Relaxed structures: GeSiC

One point defect at a time was put into GeSiC: C vacancy (site 1 of 2); Si vacancy (next to 1 C); Si vacancy (next to 2 C). The perfect cell has 36 atoms. Its lattice was held, and the atoms relaxed.

A neutral C vacancy (site 1 of 2) in GeSiC (Cm), 36-atom cell, relaxed in r2SCAN:
35
Lattice="5.7186 -5.0476 -0.0543 5.7186 5.0476 -0.0543 -4.2434 0 8.8945" pbc="T T T"
Si 9.293 -0.006 0.545
Si 3.575 -1.676 0.599
Si 3.61 1.683 0.588
C 3.389 -3.365 1.516
C 3.369 0.012 1.624
C 3.369 3.353 1.624
Ge 7.015 -2.042 1.768
Ge 1.296 0.36 1.822
Ge 7.073 1.683 1.775
Si 0.31 -1.547 3.039
Si 6.028 -0.135 2.985
C 4.114 0.055 2.983
C 4.114 3.31 2.983
Si 4.495 -3.365 3.103
Ge 3.63 1.683 4.067
Ge 3.667 -1.507 4.206
Ge 3.667 4.872 4.206
Si 7.161 -0.041 5.012
Si 1.27 1.683 4.981
Si 1.442 -1.641 5.066
C 1.211 -3.365 6.043
C 1.2 0.006 6.113
C 1.2 3.359 6.113
Ge 4.893 -1.649 6.24
Ge 4.874 1.683 6.159
Ge -0.826 -0.033 6.295
C 1.935 -3.365 7.411
Si 3.848 -3.365 7.445
C 1.959 0.008 7.458
Si 3.862 0.016 7.479
Si 3.862 3.349 7.479
C 1.959 3.357 7.458
Ge 7.276 0.011 8.504
Ge 1.557 -1.693 8.558
Ge 1.574 1.683 8.57

A neutral C vacancy (site 1 of 2) in GeSiC (Cm), 36-atom cell, relaxed in PBEsol:
35
Lattice="5.7321 -4.9553 -0.0844 5.7321 4.9553 -0.0844 -4.2995 0 8.9695" pbc="T T T"
Si 9.303 -0.013 0.515
Si 3.571 -1.638 0.6
Si 3.611 1.652 0.599
C 3.337 -3.304 1.494
C 3.374 0.006 1.633
C 3.374 3.298 1.633
Ge 7.066 1.652 1.747
Ge 7.02 -2.016 1.773
Ge 1.288 0.364 1.857
Si 4.579 -3.304 2.982
Si 6.009 -0.139 2.994
C 4.101 0.047 2.98
C 4.101 3.256 2.98
Si 0.277 -1.513 3.079
Ge 3.607 1.652 4.079
Ge 3.648 -1.529 4.165
Ge 3.648 4.833 4.165
Si 7.161 -0.036 5.011
Si 1.255 1.652 4.99
Si 1.429 -1.616 5.095
C 1.202 -3.304 6.095
Ge 4.886 1.652 6.143
Ge 4.899 -1.625 6.193
C 1.191 0.008 6.151
C 1.191 3.295 6.151
Ge -0.833 -0.027 6.277
C 1.905 -3.304 7.448
Si 3.804 -3.304 7.514
C 1.913 0.004 7.489
Si 3.805 0.003 7.53
C 1.913 3.3 7.489
Si 3.805 3.3 7.53
Ge 7.245 0.013 8.533
Ge 1.513 -1.665 8.618
Ge 1.515 1.652 8.616

A neutral Si vacancy (next to 1 C) in GeSiC (Cm), 36-atom cell, relaxed in r2SCAN:
35
Lattice="5.7186 -5.0476 -0.0543 5.7186 5.0476 -0.0543 -4.2434 0 8.8945" pbc="T T T"
Si 3.51 -1.669 0.629
Si 9.229 -0.014 0.575
Si 3.572 1.683 0.605
C 3.312 0.017 1.638
C 3.312 3.348 1.638
C 3.275 -3.365 1.652
Ge 6.892 1.683 1.739
Ge 6.983 -2.063 1.824
Ge 1.265 0.381 1.878
C 3.747 -3.365 3.034
Si 5.984 -0.154 2.999
C 4.071 -0.014 2.995
C 4.071 3.379 2.995
Si 5.984 3.519 2.999
Ge 9.359 0.024 4.033
Ge 3.641 -1.707 4.087
Ge 3.652 1.683 4.105
Si 7.146 -0.022 5.011
Si 1.355 1.683 4.971
Si 1.427 -1.661 5.065
C 1.181 -3.365 6.069
C 1.204 -0.003 6.099
C 1.204 3.368 6.099
Ge 4.882 -1.709 6.157
Ge -0.837 0.026 6.212
Ge 4.866 1.683 6.176
C 1.906 -3.365 7.433
Si 3.818 -3.365 7.469
C 1.926 -0.005 7.457
Si 3.835 -0.018 7.458
C 1.926 3.37 7.457
Si 3.835 3.383 7.458
Ge 7.242 0.022 8.544
Ge 1.505 1.683 8.52
Ge 1.524 -1.705 8.598

A neutral Si vacancy (next to 1 C) in GeSiC (Cm), 36-atom cell, relaxed in PBEsol:
35
Lattice="5.7321 -4.9553 -0.0844 5.7321 4.9553 -0.0844 -4.2995 0 8.9695" pbc="T T T"
Si 9.253 -0.007 0.542
Si 3.521 -1.645 0.627
Si 3.576 1.652 0.606
C 3.273 -3.304 1.648
C 3.318 0.01 1.64
C 3.318 3.294 1.64
Ge 6.916 1.652 1.703
Ge 6.999 -2.023 1.802
Ge 1.267 0.371 1.886
C 3.78 -3.304 3.018
Si 5.974 -0.152 2.997
C 4.062 -0.012 2.986
C 4.062 3.316 2.986
Si 5.974 3.456 2.997
Ge 9.354 0.025 3.992
Ge 3.622 -1.677 4.077
Ge 3.607 1.652 4.094
Si 7.144 -0.026 5.007
Si 1.281 1.652 4.974
Si 1.412 -1.626 5.091
C 1.161 -3.304 6.104
Ge 4.887 -1.688 6.136
C 1.189 0.003 6.14
Ge 4.861 1.652 6.148
C 1.189 3.3 6.14
Ge -0.845 0.036 6.22
C 1.861 -3.304 7.461
Si 3.761 -3.304 7.531
C 1.885 -0.006 7.487
Si 3.786 -0.02 7.512
C 1.885 3.31 7.487
Si 3.786 3.323 7.512
Ge 1.482 -1.668 8.643
Ge 7.214 0.017 8.559
Ge 1.45 1.652 8.563

A neutral Si vacancy (next to 2 C) in GeSiC (Cm), 36-atom cell, relaxed in r2SCAN:
35
Lattice="5.7186 -5.0476 -0.0543 5.7186 5.0476 -0.0543 -4.2434 0 8.8945" pbc="T T T"
Si 3.54 -1.726 0.637
Si 9.258 0.043 0.583
C 3.285 -3.365 1.637
Ge 6.919 1.683 1.639
Ge 7.063 -1.718 1.664
C 8.954 -1.36 1.741
Ge 1.345 0.036 1.719
C 3.236 -0.322 1.796
C 4.044 -3.365 2.979
Si 5.968 -3.365 2.99
C 4.039 -0.043 2.982
Si 5.941 -0.019 2.962
C 4.039 3.408 2.982
Si 5.941 3.384 2.962
Ge 3.63 1.683 4.031
Ge 9.372 0.038 4.108
Ge 3.653 -1.72 4.162
Si 1.403 -1.68 5.026
Si 7.121 -0.003 4.971
Si 1.439 1.683 5.04
C 1.166 -3.365 6.057
C 1.204 -0.006 6.061
Ge 4.841 1.683 6.135
C 1.204 3.371 6.061
Ge 4.892 -1.823 6.255
Ge -0.826 0.141 6.31
C 1.916 -3.365 7.407
C 1.943 -0.024 7.416
C 1.943 3.389 7.416
Si 3.819 -0.011 7.478
Si 3.819 3.376 7.478
Si 3.822 -3.365 7.836
Ge 1.502 -1.68 8.524
Ge 7.221 -0.003 8.47
Ge 1.268 1.683 8.512

A neutral Si vacancy (next to 2 C) in GeSiC (Cm), 36-atom cell, relaxed in PBEsol:
35
Lattice="5.7321 -4.9553 -0.0844 5.7321 4.9553 -0.0844 -4.2995 0 8.9695" pbc="T T T"
Si 9.266 0.019 0.536
Si 3.534 -1.671 0.621
C 3.29 -3.304 1.616
Ge 7.075 -1.697 1.616
Ge 6.944 1.652 1.576
C 8.969 -1.368 1.704
Ge 1.343 0.046 1.7
C 3.237 -0.284 1.788
C 4.02 -3.304 2.954
Si 5.936 -3.304 2.994
C 4.028 -0.035 2.982
Si 5.928 -0.013 2.965
C 4.028 3.339 2.982
Si 5.928 3.316 2.965
Ge 3.631 1.652 4.044
Ge 9.369 0.034 4.076
Ge 3.637 -1.686 4.16
Si 7.11 0 4.972
Si 1.378 -1.652 5.057
Si 1.435 1.652 5.054
C 1.151 -3.304 6.108
C 1.191 -0.001 6.084
C 1.191 3.305 6.084
Ge 4.834 1.652 6.158
Ge 4.892 -1.889 6.256
Ge -0.84 0.237 6.341
C 1.917 -0.022 7.428
C 1.917 3.326 7.428
C 1.87 -3.304 7.454
Si 3.794 -0.058 7.499
Si 3.794 3.361 7.499
Si -1.978 1.652 8.116
Ge 7.167 -0.014 8.47
Ge 1.237 1.652 8.518
Ge 1.435 -1.638 8.554
